Relaxed structures: CdZnSe2

In CdZnSe2, every Zn atom was replaced by Mg or Hg. Each began in the structure of CdZnSe2, and the atoms and the lattice relaxed within its symmetry.

CdZnSe2 (R3m), relaxed in PBEsol (VASP):
{"group": "R3m", "cell": {"a": 4.134, "c": 20.454}, "sites": [["Cd", "3a", 0, 0, 0.0019], ["Se", "3a", 0, 0, 0.1303], ["Se", "3a", 0, 0, 0.6184], ["Zn", "3a", 0, 0, 0.4994]]}

CdHgSe2 (R3m), relaxed in LDA (ABINIT):
{"group": "R3m", "cell": {"a": 4.272, "c": 20.867}, "sites": [["Cd", "3a", 0, 0, 0.9995], ["Hg", "3a", 0, 0, 0.5002], ["Se", "3a", 0, 0, 0.1245], ["Se", "3a", 0, 0, 0.6259]]}
